Relaxed structures: CaY2ZrO6

In CaY2ZrO6, one Y atom in 8 (site 2 of 2) was replaced by Ti, Ba or Lu. All runs used one cell of 40 atoms, in which the atoms and the lattice relaxed.

CaY2ZrO6 (R3), relaxed in r2SCAN+D3(BJ):
{"group": "R3", "cell": {"a": 5.694, "c": 14.872}, "sites": [["Ca", "3a", 0, 0, 0.0003], ["O", "9b", 0.0106, 0.3703, 0.7808], ["O", "9b", 0.0581, 0.6742, 0.2745], ["Y", "3a", 0, 0, 0.2195], ["Y", "3a", 0, 0, 0.7214], ["Zr", "3a", 0, 0, 0.5087]]}

Ti substituting for Y (site 2 of 2) in CaY2ZrO6 (R3), 1 in 8, spin-polarized, relaxed in r2SCAN:
{"group": "R3", "cell": {"a": 11.373, "c": 14.754}, "sites": [["Ca", "3a", 0, 0, 0.995], ["Ca", "9b", 0.168, 0.338, 0.3344], ["O", "9b", 0.0013, 0.6399, 0.6049], ["O", "9b", 0.0127, 0.1432, 0.6171], ["O", "9b", 0.0176, 0.3412, 0.4491], ["O", "9b", 0.0183, 0.8467, 0.4511], ["O", "9b", 0.0259, 0.1983, 0.9422], ["O", "9b", 0.1655, 0.1481, 0.11], ["O", "9b", 0.1683, 0.6703, 0.4461], ["O", "9b", 0.1689, 0.4752, 0.9394], ["Ti", "3a", 0, 0, 0.7131], ["Y", "3a", 0, 0, 0.2167], ["Y", "9b", 0.1669, 0.8321, 0.0538], ["Y", "9b", 0.1671, 0.832, 0.5541], ["Zr", "3a", 0, 0, 0.5144], ["Zr", "9b", 0.0041, 0.5005, 0.5058]]}

Ti substituting for Y (site 2 of 2) in CaY2ZrO6 (R3), 1 in 8, spin-polarized, relaxed in PBEsol:
{"group": "R3", "cell": {"a": 11.314, "c": 14.648}, "sites": [["Ca", "3a", 0, 0, 0.9948], ["Ca", "9b", 0.168, 0.338, 0.3341], ["O", "9b", 0.0014, 0.64, 0.6049], ["O", "9b", 0.0136, 0.1439, 0.6181], ["O", "9b", 0.018, 0.3409, 0.449], ["O", "9b", 0.0188, 0.8466, 0.4509], ["O", "9b", 0.026, 0.1983, 0.9424], ["O", "9b", 0.1648, 0.1478, 0.1101], ["O", "9b", 0.1673, 0.1633, 0.7793], ["O", "9b", 0.1687, 0.4749, 0.9394], ["Ti", "3a", 0, 0, 0.7117], ["Y", "3a", 0, 0, 0.2169], ["Y", "9b", 0.1669, 0.8321, 0.0539], ["Y", "9b", 0.1673, 0.832, 0.554], ["Zr", "3a", 0, 0, 0.515], ["Zr", "9b", 0.0042, 0.5006, 0.5055]]}

Ti substituting for Y (site 2 of 2) in CaY2ZrO6 (R3), 1 in 8, spin-polarized, relaxed in r2SCAN+D3(BJ):
{"group": "R3", "cell": {"a": 11.344, "c": 14.688}, "sites": [["Ca", "3a", 0, 0, 0.9951], ["Ca", "9b", 0.168, 0.3379, 0.3344], ["O", "9b", 0.001, 0.6399, 0.6049], ["O", "9b", 0.0124, 0.1433, 0.6171], ["O", "9b", 0.0178, 0.3413, 0.449], ["O", "9b", 0.0187, 0.8468, 0.4508], ["O", "9b", 0.026, 0.1981, 0.9424], ["O", "9b", 0.1652, 0.1478, 0.11], ["O", "9b", 0.1685, 0.475, 0.9394], ["O", "9b", 0.1686, 0.6706, 0.4459], ["Ti", "3a", 0, 0, 0.7132], ["Y", "3a", 0, 0, 0.2171], ["Y", "9b", 0.1668, 0.8321, 0.0542], ["Y", "9b", 0.1672, 0.8321, 0.5543], ["Zr", "3a", 0, 0, 0.5142], ["Zr", "9b", 0.0041, 0.5005, 0.5057]]}

Ba substituting for Y (site 2 of 2) in CaY2ZrO6 (R3), 1 in 8, spin-polarized, relaxed in r2SCAN:
{"group": "R3", "cell": {"a": 11.491, "c": 15.05}, "sites": [["Ba", "3a", 0, 0, 0.7422], ["Ca", "3a", 0, 0, 0.0041], ["Ca", "9b", 0.0019, 0.5009, 0.9999], ["O", "9b", 0.0046, 0.6408, 0.6105], ["O", "9b", 0.0174, 0.848, 0.4457], ["O", "9b", 0.0186, 0.3504, 0.4455], ["O", "9b", 0.0252, 0.1913, 0.9358], ["O", "9b", 0.1232, 0.6722, 0.4468], ["O", "9b", 0.1452, 0.0022, 0.5994], ["O", "9b", 0.1552, 0.1474, 0.1179], ["O", "9b", 0.1716, 0.4742, 0.9429], ["Y", "3a", 0, 0, 0.2226], ["Y", "9b", 0.0011, 0.5022, 0.2183], ["Y", "9b", 0.1643, 0.8307, 0.0553], ["Zr", "3a", 0, 0, 0.5094], ["Zr", "9b", 0.1693, 0.8299, 0.8437]]}

Ba substituting for Y (site 2 of 2) in CaY2ZrO6 (R3), 1 in 8, spin-polarized, relaxed in PBEsol:
{"group": "R3", "cell": {"a": 11.429, "c": 14.934}, "sites": [["Ba", "3a", 0, 0, 0.7417], ["Ca", "3a", 0, 0, 0.0039], ["Ca", "9b", 0.0018, 0.501, 0.9994], ["O", "9b", 0.005, 0.6409, 0.6107], ["O", "9b", 0.0181, 0.848, 0.4455], ["O", "9b", 0.0191, 0.3503, 0.4453], ["O", "9b", 0.0253, 0.1916, 0.9362], ["O", "9b", 0.1239, 0.6728, 0.4464], ["O", "9b", 0.1449, 0.0017, 0.5998], ["O", "9b", 0.1547, 0.1473, 0.1178], ["O", "9b", 0.1719, 0.4742, 0.9432], ["Y", "3a", 0, 0, 0.2228], ["Y", "9b", 0.001, 0.5019, 0.2183], ["Y", "9b", 0.1645, 0.8307, 0.0555], ["Zr", "3a", 0, 0, 0.5098], ["Zr", "9b", 0.1691, 0.8299, 0.8435]]}

Ba substituting for Y (site 2 of 2) in CaY2ZrO6 (R3), 1 in 8, spin-polarized, relaxed in r2SCAN+D3(BJ):
{"group": "R3", "cell": {"a": 11.464, "c": 14.962}, "sites": [["Ba", "3a", 0, 0, 0.7433], ["Ca", "3a", 0, 0, 0.0043], ["Ca", "9b", 0.0019, 0.5009, 0.9998], ["O", "9b", 0.0043, 0.6406, 0.6104], ["O", "9b", 0.0178, 0.8483, 0.4455], ["O", "9b", 0.0188, 0.3503, 0.4452], ["O", "9b", 0.0252, 0.1908, 0.9356], ["O", "9b", 0.1229, 0.6723, 0.4462], ["O", "9b", 0.1452, 0.0022, 0.5998], ["O", "9b", 0.1548, 0.1472, 0.1177], ["O", "9b", 0.1712, 0.474, 0.943], ["Y", "3a", 0, 0, 0.2233], ["Y", "9b", 0.0011, 0.5023, 0.2186], ["Y", "9b", 0.1643, 0.8306, 0.0556], ["Zr", "3a", 0, 0, 0.5096], ["Zr", "9b", 0.1694, 0.8299, 0.8434]]}

Lu substituting for Y (site 2 of 2) in CaY2ZrO6 (R3), 1 in 8, relaxed in r2SCAN:
{"group": "R3", "cell": {"a": 11.401, "c": 14.921}, "sites": [["Ca", "3a", 0, 0, 0.9993], ["Ca", "9b", 0.1671, 0.3347, 0.3338], ["Lu", "3a", 0, 0, 0.7197], ["O", "9b", 0.0036, 0.6413, 0.6072], ["O", "9b", 0.0058, 0.1415, 0.6093], ["O", "9b", 0.0179, 0.3453, 0.448], ["O", "9b", 0.0184, 0.8464, 0.4482], ["O", "9b", 0.0252, 0.1965, 0.9416], ["O", "9b", 0.1577, 0.6714, 0.4477], ["O", "9b", 0.1626, 0.1485, 0.1136], ["O", "9b", 0.1702, 0.4748, 0.9407], ["Y", "3a", 0, 0, 0.2186], ["Y", "9b", 0.1667, 0.8332, 0.0542], ["Y", "9b", 0.1668, 0.3336, 0.5527], ["Zr", "3a", 0, 0, 0.5096], ["Zr", "9b", 0.001, 0.5001, 0.5084]]}

Lu substituting for Y (site 2 of 2) in CaY2ZrO6 (R3), 1 in 8, relaxed in PBEsol:
{"group": "R3", "cell": {"a": 11.345, "c": 14.812}, "sites": [["Ca", "3a", 0, 0, 0.999], ["Ca", "9b", 0.167, 0.3346, 0.3334], ["Lu", "3a", 0, 0, 0.72], ["O", "9b", 0.0037, 0.6413, 0.6074], ["O", "9b", 0.0058, 0.1415, 0.6094], ["O", "9b", 0.0183, 0.3452, 0.4479], ["O", "9b", 0.0188, 0.8462, 0.448], ["O", "9b", 0.0253, 0.1967, 0.9418], ["O", "9b", 0.1577, 0.6721, 0.4476], ["O", "9b", 0.162, 0.1481, 0.1135], ["O", "9b", 0.1704, 0.4748, 0.941], ["Y", "3a", 0, 0, 0.2187], ["Y", "9b", 0.1667, 0.8332, 0.0544], ["Y", "9b", 0.1668, 0.3336, 0.5528], ["Zr", "3a", 0, 0, 0.5093], ["Zr", "9b", 0.0009, 0.5001, 0.5083]]}

Lu substituting for Y (site 2 of 2) in CaY2ZrO6 (R3), 1 in 8, relaxed in r2SCAN+D3(BJ):
{"group": "R3", "cell": {"a": 11.375, "c": 14.843}, "sites": [["Ca", "3a", 0, 0, 0.9993], ["Ca", "9b", 0.167, 0.3346, 0.3337], ["Lu", "3a", 0, 0, 0.7201], ["O", "9b", 0.0033, 0.6412, 0.6072], ["O", "9b", 0.0055, 0.1414, 0.6093], ["O", "9b", 0.0182, 0.3454, 0.4478], ["O", "9b", 0.0187, 0.8464, 0.4479], ["O", "9b", 0.0253, 0.1964, 0.9417], ["O", "9b", 0.1577, 0.6717, 0.4475], ["O", "9b", 0.1624, 0.1482, 0.1133], ["O", "9b", 0.17, 0.4748, 0.9408], ["Y", "3a", 0, 0, 0.219], ["Y", "9b", 0.1667, 0.8332, 0.0546], ["Y", "9b", 0.1668, 0.3336, 0.553], ["Zr", "3a", 0, 0, 0.5093], ["Zr", "9b", 0.001, 0.5001, 0.5082]]}
